Relaxed structures: Ti2CrCo

In Ti2CrCo, one Ti atom in 16 was replaced by Mn, Zr or Nb. All runs used one cell of 32 atoms, in which the atoms and the lattice relaxed.

Ti2CrCo (Fm-3m), spin-polarized, relaxed in r2SCAN (doubtful):
{"group": "Fm-3m", "cell": {"a": 6.023}, "sites": [["Co", "4b", 0, 0, 0.5], ["Cr", "4a", 0, 0, 0], ["Ti", "8c", 0.25, 0.25, 0.25]]}

Mn substituting for Ti in Ti2CrCo (Fm-3m), 1 in 16, spin-polarized, relaxed in r2SCAN (doubtful):
{"group": "F-43m", "cell": {"a": 12.017}, "sites": [["Co", "16e", 0.1233, 0.1233, 0.8767], ["Co", "16e", 0.1278, 0.1278, 0.3722], ["Cr", "16e", 0.1229, 0.1229, 0.1229], ["Cr", "16e", 0.1241, 0.1241, 0.6241], ["Mn", "4a", 0, 0, 0], ["Ti", "4b", 0, 0, 0.5], ["Ti", "4c", 0.25, 0.25, 0.25], ["Ti", "4d", 0.25, 0.25, 0.75], ["Ti", "24f", 0, 0, 0.2535], ["Ti", "24g", 0.0068, 0.25, 0.75]]}

Mn substituting for Ti in Ti2CrCo (Fm-3m), 1 in 16, spin-polarized, relaxed in PBEsol:
{"group": "F-43m", "cell": {"a": 11.755}, "sites": [["Co", "16e", 0.1253, 0.1253, 0.8747], ["Co", "16e", 0.1268, 0.1268, 0.3732], ["Cr", "16e", 0.1189, 0.1189, 0.1189], ["Cr", "16e", 0.1247, 0.1247, 0.6247], ["Mn", "4a", 0, 0, 0], ["Ti", "4b", 0, 0, 0.5], ["Ti", "4c", 0.25, 0.25, 0.25], ["Ti", "4d", 0.25, 0.25, 0.75], ["Ti", "24f", 0, 0, 0.2477], ["Ti", "24g", 0.0013, 0.25, 0.75]]}

Zr substituting for Ti in Ti2CrCo (Fm-3m), 1 in 16, spin-polarized, relaxed in PBEsol:
{"group": "F-43m", "cell": {"a": 11.862}, "sites": [["Co", "16e", 0.1247, 0.1247, 0.3753], ["Co", "16e", 0.1274, 0.1274, 0.8726], ["Cr", "16e", 0.1249, 0.1249, 0.6249], ["Cr", "16e", 0.1272, 0.1272, 0.1272], ["Ti", "4b", 0, 0, 0.5], ["Ti", "4c", 0.25, 0.25, 0.25], ["Ti", "4d", 0.25, 0.25, 0.75], ["Ti", "24f", 0, 0, 0.2533], ["Ti", "24g", 0, 0.25, 0.75], ["Zr", "4a", 0, 0, 0]]}

Zr substituting for Ti in Ti2CrCo (Fm-3m), 1 in 16, spin-polarized, relaxed in r2SCAN (second run) (doubtful):
{"group": "F-43m", "cell": {"a": 12.233}, "sites": [["Co", "16e", 0.1252, 0.1252, 0.3748], ["Co", "16e", 0.128, 0.128, 0.872], ["Cr", "16e", 0.1248, 0.1248, 0.6248], ["Cr", "16e", 0.1274, 0.1274, 0.1274], ["Ti", "4b", 0, 0, 0.5], ["Ti", "4c", 0.25, 0.25, 0.25], ["Ti", "4d", 0.25, 0.25, 0.75], ["Ti", "24f", 0, 0, 0.2535], ["Ti", "24g", 0.0012, 0.25, 0.75], ["Zr", "4a", 0, 0, 0]]}

Nb substituting for Ti in Ti2CrCo (Fm-3m), 1 in 16, spin-polarized, relaxed in PBEsol:
{"group": "F-43m", "cell": {"a": 11.827}, "sites": [["Co", "16e", 0.1251, 0.1251, 0.3749], ["Co", "16e", 0.1262, 0.1262, 0.8738], ["Cr", "16e", 0.125, 0.125, 0.125], ["Cr", "16e", 0.125, 0.125, 0.625], ["Nb", "4a", 0, 0, 0], ["Ti", "4b", 0, 0, 0.5], ["Ti", "4c", 0.25, 0.25, 0.25], ["Ti", "4d", 0.25, 0.25, 0.75], ["Ti", "24f", 0, 0, 0.2517], ["Ti", "24g", 0.0003, 0.25, 0.75]]}

Nb substituting for Ti in Ti2CrCo (Fm-3m), 1 in 16, spin-polarized, relaxed in r2SCAN (second run) (doubtful):
{"group": "F-43m", "cell": {"a": 12.096}, "sites": [["Co", "16e", 0.1226, 0.1226, 0.3774], ["Co", "16e", 0.129, 0.129, 0.871], ["Cr", "16e", 0.1247, 0.1247, 0.1247], ["Cr", "16e", 0.1248, 0.1248, 0.6248], ["Nb", "4a", 0, 0, 0], ["Ti", "4b", 0, 0, 0.5], ["Ti", "4c", 0.25, 0.25, 0.25], ["Ti", "4d", 0.25, 0.25, 0.75], ["Ti", "24f", 0, 0, 0.2439], ["Ti", "24g", 0.0069, 0.25, 0.25]]}
